Relaxed structures from a DFT study of B on O's site in ZrO2 (P21/c)

They can include metastable forms and reference structures, such as a clean host or a free molecule. Learned potentials proposed many of the starting structures, and made any amorphous part.

A periodic cell (BO47Zr24, charge +1), relaxed in DD-RSH-CAM:
72
Lattice="6.0144 -5.2253 -5.2696 6.0144 5.2253 -5.2696 3.4302 0 10.5104" pbc="T T T"
O 8.598 0.919 -7.124
Zr 10.339 -0.158 -6.731
Zr 7.39 -2.794 -6.409
Zr 7.386 2.381 -6.362
O 9.073 -1.683 -6.047
O 10.78 1.359 -5.336
O 6.233 -1.248 -5.161
O 11.322 -1.353 -5.094
O 6.194 3.949 -5.135
O 8.124 -3.487 -4.483
O 8.09 1.76 -4.465
Zr 9.845 2.838 -4.16
Zr 9.78 -2.349 -4.145
Zr 12.102 0.211 -3.83
Zr 6.911 0.247 -3.741
O 8.603 -0.851 -3.426
O 5.467 -3.858 -2.794
O 5.373 1.472 -2.767
O 10.531 1.345 -2.748
O 5.773 -1.306 -2.536
O 10.923 -1.339 -2.521
O 6.139 4.139 -2.274
O 2.539 0.918 -1.891
O 12.863 0.892 -1.902
O 7.693 0.942 -1.843
Zr 14.549 -0.197 -1.581
Zr 4.229 -0.258 -1.547
Zr 9.396 -0.217 -1.54
B 7.004 4.992 -1.342
Zr 6.476 -2.952 -1.066
Zr 6.436 2.323 -1.067
O 8.257 -1.829 -0.883
O 3.029 -1.68 -0.775
O 7.928 3.951 -0.787
O 4.944 1.22 -0.142
O 10.078 1.283 -0.138
O 5.401 -1.29 0.099
O 10.564 -1.254 0.111
O 7.309 1.732 0.714
O 12.446 1.69 0.731
O 7.244 -3.443 0.82
Zr 8.986 -2.386 1.053
Zr 9.008 2.824 1.142
Zr 0.949 0.223 1.392
Zr 6.101 0.202 1.482
Zr 11.286 0.214 1.526
O 7.818 -0.86 1.782
O 2.677 -0.808 1.807
O 7.774 4.298 1.842
O 13.073 -0.909 1.863
O 9.661 -3.873 2.431
O 4.506 1.347 2.482
O 9.703 1.364 2.478
O 4.993 -1.341 2.725
O 10.127 -1.327 2.724
O 10.11 3.885 2.731
O 6.843 0.919 3.353
Zr 3.521 -0.173 3.651
Zr 8.537 -0.225 3.696
Zr 5.655 -2.878 4.132
Zr 5.62 2.412 4.098
O 7.334 -1.695 4.443
O 7.316 3.519 4.424
O 9.251 -3.927 5.051
O 4.079 1.268 5.085
O 9.221 1.259 5.093
O 4.416 -1.296 5.323
O 6.382 1.689 5.974
Zr 8.035 2.788 6.24
Zr 8.136 -2.369 6.327
Zr 5.188 0.208 6.765
O 6.876 -0.915 7.068

A periodic cell (BO47Zr24, atomic moments summing to 0.6 μB), relaxed in DD-RSH-CAM:
72
Lattice="6.0144 -5.2253 -5.2696 6.0144 5.2253 -5.2696 3.4302 0 10.5104" pbc="T T T"
O 8.588 0.905 -7.109
Zr 10.352 -0.201 -6.79
Zr 7.376 -2.832 -6.374
B 13.282 0.028 -6.395
Zr 7.384 2.377 -6.353
O 9.052 -1.711 -6.043
O 10.797 1.324 -5.342
O 6.229 -1.268 -5.155
O 6.227 3.949 -5.164
O 11.322 -1.343 -5.134
O 8.092 1.737 -4.454
O 8.096 -3.529 -4.437
Zr 9.782 -2.373 -4.158
Zr 9.85 2.824 -4.159
Zr 12.109 0.218 -3.832
Zr 6.908 0.208 -3.742
O 8.606 -0.883 -3.415
O 5.402 -3.905 -2.796
O 5.332 1.284 -2.768
O 10.517 1.331 -2.746
O 5.754 3.775 -2.581
O 5.787 -1.386 -2.532
O 10.932 -1.344 -2.529
O 2.542 0.894 -1.865
O 12.851 0.864 -1.869
O 7.679 0.942 -1.849
Zr 4.255 -0.279 -1.552
Zr 14.559 -0.209 -1.569
Zr 9.39 -0.215 -1.542
Zr 6.384 2.343 -1.142
Zr 6.507 -2.971 -1.033
O 7.873 3.957 -0.86
O 8.259 -1.816 -0.846
O 3.037 -1.707 -0.766
O 4.926 1.234 -0.149
O 10.054 1.31 -0.142
O 5.391 -1.268 0.096
O 10.549 -1.229 0.108
O 12.417 1.704 0.737
O 7.29 1.765 0.693
O 7.165 -3.32 0.962
Zr 8.977 -2.378 1.08
Zr 8.996 2.818 1.136
Zr 0.92 0.149 1.5
Zr 6.117 0.225 1.467
Zr 11.254 0.22 1.527
O 12.923 -0.907 1.829
O 2.668 -0.848 1.847
O 7.852 -0.786 1.772
O 7.783 4.307 1.827
O 9.66 -3.886 2.454
O 4.524 1.346 2.489
O 9.674 1.371 2.491
O 5.024 -1.355 2.703
O 10.098 -1.353 2.743
O 10.113 3.875 2.724
O 6.837 0.923 3.372
Zr 8.536 -0.217 3.714
Zr 3.568 -0.142 3.67
Zr 5.659 -2.881 4.118
Zr 5.652 2.44 4.136
O 7.332 -1.701 4.435
O 7.342 3.522 4.457
O 9.224 -3.953 5.083
O 4.113 1.302 5.111
O 9.23 1.255 5.114
O 4.407 -1.276 5.321
O 6.403 1.701 6.012
Zr 8.134 -2.406 6.331
Zr 8.088 2.816 6.33
Zr 5.212 0.222 6.781
O 6.883 -0.937 7.072

A periodic cell (BO47Zr24, charge -1), relaxed in DD-RSH-CAM:
72
Lattice="6.0144 -5.2253 -5.2696 6.0144 5.2253 -5.2696 3.4302 0 10.5104" pbc="T T T"
O 8.585 0.899 -7.106
Zr 10.38 -0.197 -6.806
Zr 7.38 -2.833 -6.37
B 13.291 0.028 -6.351
Zr 7.395 2.375 -6.349
O 9.056 -1.717 -6.046
O 10.817 1.312 -5.349
O 6.235 -1.262 -5.173
O 6.229 3.949 -5.163
O 11.333 -1.346 -5.141
O 8.073 -3.502 -4.413
O 8.093 1.754 -4.445
Zr 9.789 -2.367 -4.165
Zr 9.866 2.841 -4.165
Zr 12.145 0.228 -3.84
Zr 6.907 0.2 -3.741
O 8.612 -0.88 -3.419
O 5.312 -3.896 -2.84
O 5.334 1.275 -2.768
O 10.51 1.336 -2.748
O 5.797 -1.37 -2.57
O 5.738 3.744 -2.6
O 10.938 -1.348 -2.532
O 2.546 0.891 -1.857
O 12.844 0.839 -1.848
O 7.684 0.922 -1.843
Zr 4.279 -0.295 -1.552
Zr 14.569 -0.213 -1.561
Zr 9.397 -0.224 -1.544
Zr 6.398 2.339 -1.139
Zr 6.581 -3.108 -1.038
O 7.875 3.885 -0.903
O 8.283 -1.84 -0.841
O 3.038 -1.709 -0.773
O 10.046 1.316 -0.155
O 4.914 1.242 -0.142
O 5.374 -1.239 0.103
O 10.554 -1.219 0.11
O 12.402 1.718 0.728
O 7.281 1.756 0.707
O 7.101 -3.238 1.051
Zr 8.957 -2.377 1.087
Zr 8.994 2.812 1.118
Zr 0.903 0.156 1.533
Zr 6.093 0.214 1.478
Zr 11.263 0.227 1.524
O 12.916 -0.909 1.809
O 2.679 -0.807 1.84
O 7.859 -0.765 1.764
O 7.801 4.307 1.822
O 9.654 -3.894 2.452
O 4.511 1.355 2.497
O 9.673 1.372 2.49
O 5.021 -1.351 2.715
O 10.093 -1.363 2.738
O 10.119 3.871 2.726
O 6.833 0.924 3.38
Zr 8.536 -0.213 3.703
Zr 3.518 -0.106 3.708
Zr 5.656 -2.877 4.097
Zr 5.652 2.44 4.137
O 7.336 -1.702 4.416
O 7.349 3.515 4.449
O 9.218 -3.946 5.071
O 4.14 1.324 5.127
O 9.231 1.251 5.113
O 4.403 -1.259 5.326
O 6.412 1.701 6.02
Zr 8.129 -2.397 6.328
Zr 8.095 2.811 6.322
Zr 5.214 0.224 6.785
O 6.874 -0.934 7.07

A periodic cell (BO47Zr24, charge -2, atomic moments summing to 0.7 μB), relaxed in DD-RSH-CAM:
72
Lattice="6.0144 -5.2253 -5.2696 6.0144 5.2253 -5.2696 3.4302 0 10.5104" pbc="T T T"
O 8.578 0.906 -7.1
Zr 10.415 -0.159 -6.812
Zr 7.388 -2.808 -6.362
Zr 7.383 2.391 -6.359
O 9.087 -1.69 -6.056
O 10.776 1.35 -5.341
O 6.231 -1.252 -5.168
O 11.4 -1.305 -5.169
O 6.205 3.962 -5.157
O 8.098 -3.464 -4.439
O 8.057 1.787 -4.411
Zr 9.837 -2.373 -4.183
Zr 9.837 2.837 -4.136
Zr 12.19 0.255 -3.896
Zr 6.912 0.201 -3.737
O 8.63 -0.881 -3.447
O 5.228 -3.849 -2.872
O 5.347 1.303 -2.775
O 10.503 1.309 -2.75
O 5.779 -1.345 -2.55
O 5.783 3.776 -2.577
O 10.949 -1.372 -2.548
O 12.854 0.848 -1.877
O 7.627 0.784 -1.813
O 2.538 0.911 -1.842
Zr 9.417 -0.241 -1.56
Zr 14.564 -0.218 -1.562
Zr 4.247 -0.223 -1.543
B 7.23 -4.846 -1.296
Zr 6.436 -2.844 -1.059
Zr 6.521 2.369 -1.121
O 8.365 3.242 -0.9
O 8.259 -1.799 -0.835
O 3.041 -1.703 -0.779
O 10.103 1.226 -0.137
O 4.925 1.273 -0.142
O 10.563 -1.27 0.104
O 5.342 -1.212 0.11
O 12.405 1.714 0.726
O 7.225 1.759 0.809
O 7.095 -3.214 1.018
Zr 8.954 -2.38 1.078
Zr 8.994 2.791 1.058
Zr 6.051 0.218 1.524
Zr 11.261 0.213 1.523
Zr 0.911 0.215 1.552
O 12.937 -0.905 1.814
O 2.668 -0.794 1.814
O 7.849 -0.77 1.776
O 7.843 4.348 1.763
O 9.65 -3.88 2.465
O 4.505 1.339 2.513
O 9.683 1.346 2.484
O 5.007 -1.397 2.7
O 10.106 -1.355 2.732
O 10.117 3.873 2.745
O 6.829 0.897 3.415
Zr 8.542 -0.207 3.693
Zr 3.362 -0.215 3.767
Zr 5.638 -2.878 4.092
Zr 5.62 2.397 4.14
O 7.342 -1.717 4.399
O 7.336 3.501 4.432
O 9.23 -3.936 5.07
O 4.08 1.289 5.144
O 9.23 1.261 5.105
O 4.535 -1.266 5.39
O 6.398 1.702 6.024
Zr 8.092 -2.38 6.305
Zr 8.102 2.82 6.328
Zr 5.186 0.221 6.774
O 6.88 -0.904 7.078

A periodic cell (BO47Zr24, charge -3), relaxed in DD-RSH-CAM:
72
Lattice="6.0144 -5.2253 -5.2696 6.0144 5.2253 -5.2696 3.4302 0 10.5104" pbc="T T T"
O 8.585 0.914 -7.103
Zr 10.413 -0.158 -6.823
Zr 7.385 -2.823 -6.352
Zr 7.407 2.409 -6.349
O 9.076 -1.693 -6.062
O 10.785 1.362 -5.341
O 11.37 -1.293 -5.155
O 6.229 -1.243 -5.171
O 6.204 3.957 -5.169
O 8.089 -3.469 -4.447
O 8.067 1.805 -4.413
Zr 9.824 -2.383 -4.186
Zr 9.865 2.859 -4.139
Zr 12.199 0.254 -3.904
Zr 6.912 0.22 -3.73
O 8.627 -0.87 -3.448
O 5.227 -3.831 -2.865
O 5.342 1.286 -2.804
O 10.509 1.322 -2.751
O 5.696 3.735 -2.637
O 10.945 -1.363 -2.547
O 5.799 -1.341 -2.547
O 12.855 0.863 -1.883
O 7.625 0.811 -1.813
O 2.548 0.913 -1.841
Zr 9.404 -0.23 -1.567
Zr 14.558 -0.211 -1.555
Zr 4.289 -0.185 -1.543
B 7.147 -4.939 -1.305
Zr 6.458 -2.871 -1.072
Zr 6.615 2.52 -1.105
O 8.541 3.103 -0.93
O 8.263 -1.793 -0.843
O 3.064 -1.687 -0.788
O 10.131 1.197 -0.116
O 4.952 1.315 -0.148
O 10.562 -1.285 0.102
O 5.35 -1.184 0.113
O 12.411 1.729 0.726
O 7.231 1.831 0.831
O 7.108 -3.217 0.998
Zr 8.965 -2.377 1.075
Zr 9.04 2.784 1.083
Zr 11.268 0.211 1.515
Zr 6.047 0.25 1.513
Zr 0.899 0.182 1.622
O 7.872 4.368 1.748
O 12.913 -0.902 1.781
O 2.679 -0.788 1.792
O 7.853 -0.753 1.758
O 9.656 -3.876 2.474
O 4.507 1.355 2.502
O 9.694 1.353 2.493
O 5.029 -1.38 2.688
O 10.102 -1.352 2.729
O 10.127 3.879 2.752
O 6.834 0.905 3.409
Zr 8.543 -0.205 3.687
Zr 3.23 -0.221 3.769
Zr 5.621 -2.851 4.093
Zr 5.593 2.385 4.132
O 7.344 -1.708 4.389
O 7.324 3.499 4.413
O 9.205 -3.93 5.067
O 9.238 1.264 5.095
O 4.057 1.29 5.156
O 4.568 -1.274 5.416
O 6.387 1.689 6.008
Zr 8.097 -2.37 6.305
Zr 8.091 2.8 6.3
Zr 5.187 0.214 6.774
O 6.894 -0.896 7.079

A periodic cell (BO47Zr24, charge +4, atomic moments summing to 0.5 μB), relaxed in r2SCAN:
72
Lattice="6.0144 -5.2253 -5.2696 6.0144 5.2253 -5.2696 3.4302 0 10.5104" pbc="T T T"
O 8.608 0.96 -7.093
Zr 10.298 -0.161 -6.855
Zr 7.387 -2.76 -6.358
Zr 7.34 2.422 -6.368
O 9.229 -1.724 -6.013
O 11.841 -1.056 -5.346
O 10.927 1.344 -5.252
O 6.241 4.003 -5.203
O 6.275 -1.251 -5.148
O 8.053 1.812 -4.405
O 8.04 -3.427 -4.297
Zr 9.737 -2.436 -4.119
Zr 9.763 2.911 -4.131
Zr 6.916 0.223 -3.756
Zr 11.834 0.296 -3.623
O 8.672 -0.814 -3.434
O 5.3 1.322 -2.772
O 5.482 -3.9 -2.704
O 10.985 -1.299 -2.585
O 10.39 1.418 -2.643
O 5.841 3.84 -2.602
O 5.79 -1.326 -2.526
O 12.881 1.011 -2.006
O 7.617 0.823 -1.766
O 2.498 0.922 -1.802
Zr 14.586 -0.09 -1.553
Zr 4.204 -0.21 -1.533
Zr 9.349 -0.212 -1.498
Zr 6.387 2.291 -1.184
Zr 6.412 -2.726 -1.069
O 7.511 -4.65 -0.989
O 8.227 -1.87 -0.825
O 8.119 3.543 -0.835
O 2.999 -1.651 -0.73
B 7.32 4.596 -0.195
O 4.884 1.316 -0.092
O 10.046 1.321 -0.082
O 5.387 -1.24 0.102
O 10.543 -1.219 0.084
O 12.466 1.687 0.732
O 7.226 1.796 0.814
Zr 9.07 -2.342 1.108
Zr 9 2.763 1.097
O 7.768 4.658 1.241
Zr 0.847 0.132 1.473
Zr 6.093 0.245 1.524
Zr 11.243 0.247 1.523
O 7.796 -0.897 1.788
O 12.958 -0.865 1.815
O 2.622 -0.729 1.928
O 9.637 -3.829 2.5
O 9.669 1.359 2.513
O 4.473 1.365 2.559
O 4.985 -1.31 2.736
O 10.167 -1.31 2.747
O 9.964 3.922 2.688
O 6.828 0.905 3.415
Zr 8.549 -0.196 3.726
Zr 3.552 -0.136 3.755
Zr 5.676 2.435 4.146
Zr 5.639 -2.779 4.187
O 7.357 3.586 4.334
O 7.353 -1.675 4.484
O 9.237 -3.927 5.113
O 9.209 1.298 5.115
O 4.093 1.314 5.166
O 4.51 -1.254 5.34
O 6.402 1.759 6.038
Zr 8.113 2.833 6.311
Zr 8.124 -2.364 6.357
Zr 5.196 0.249 6.783
O 6.849 -0.931 7.119

A periodic cell (BO47Zr24, charge +2, atomic moments summing to 0.6 μB), relaxed in r2SCAN:
72
Lattice="6.0144 -5.2253 -5.2696 6.0144 5.2253 -5.2696 3.4302 0 10.5104" pbc="T T T"
O 8.53 0.891 -7.077
Zr 10.235 -0.246 -6.802
Zr 7.352 -2.811 -6.35
Zr 7.347 2.392 -6.354
O 9.074 -1.745 -6.066
O 10.873 1.267 -5.368
O 11.412 -1.262 -5.183
O 6.256 -1.263 -5.118
O 6.224 3.974 -5.148
O 8.1 -3.5 -4.46
O 8.057 1.77 -4.396
Zr 9.823 -2.391 -4.144
Zr 9.792 2.814 -4.147
Zr 12.07 0.216 -3.758
Zr 6.902 0.211 -3.717
O 8.664 -0.827 -3.472
O 5.41 -3.902 -2.707
O 10.465 1.31 -2.732
O 5.322 1.36 -2.747
O 11.065 -1.302 -2.569
O 5.824 -1.345 -2.492
O 5.83 3.902 -2.534
O 12.846 0.9 -1.85
O 7.918 -3.973 -1.835
O 2.528 0.874 -1.782
O 7.616 0.743 -1.714
Zr 9.425 -0.237 -1.574
Zr 14.551 -0.216 -1.563
Zr 4.258 -0.189 -1.49
B 8.784 -2.966 -1.255
Zr 6.482 2.407 -1.117
Zr 6.317 -2.785 -1.044
O 8.215 3.52 -0.858
O 3.067 -1.731 -0.779
O 9.74 -3.714 -0.388
O 4.927 1.288 -0.124
O 10.078 1.316 -0.128
O 5.396 -1.257 0.114
O 10.409 -1.231 0.106
O 7.177 -3.405 0.825
O 12.409 1.737 0.807
O 7.242 1.805 0.816
Zr 8.98 2.856 1.083
Zr 8.938 -2.381 1.221
Zr 0.872 0.217 1.476
Zr 11.176 0.24 1.517
Zr 6.09 0.263 1.491
O 12.899 -0.897 1.808
O 7.805 -0.824 1.765
O 7.816 4.396 1.782
O 2.593 -0.863 1.855
O 9.662 -3.888 2.48
O 4.532 1.302 2.46
O 9.623 1.363 2.505
O 4.973 -1.387 2.719
O 10.128 3.876 2.741
O 10.105 -1.321 2.775
O 6.799 0.888 3.433
Zr 3.462 -0.312 3.669
Zr 8.532 -0.181 3.748
Zr 5.626 2.438 4.091
Zr 5.657 -2.855 4.156
O 7.365 -1.722 4.45
O 7.335 3.504 4.433
O 9.195 -3.948 5.131
O 9.178 1.282 5.144
O 4.535 -1.144 5.35
O 6.229 1.756 6.025
Zr 8.068 2.833 6.348
Zr 8.123 -2.403 6.353
Zr 5.264 0.173 6.865
O 6.95 -0.88 7.104
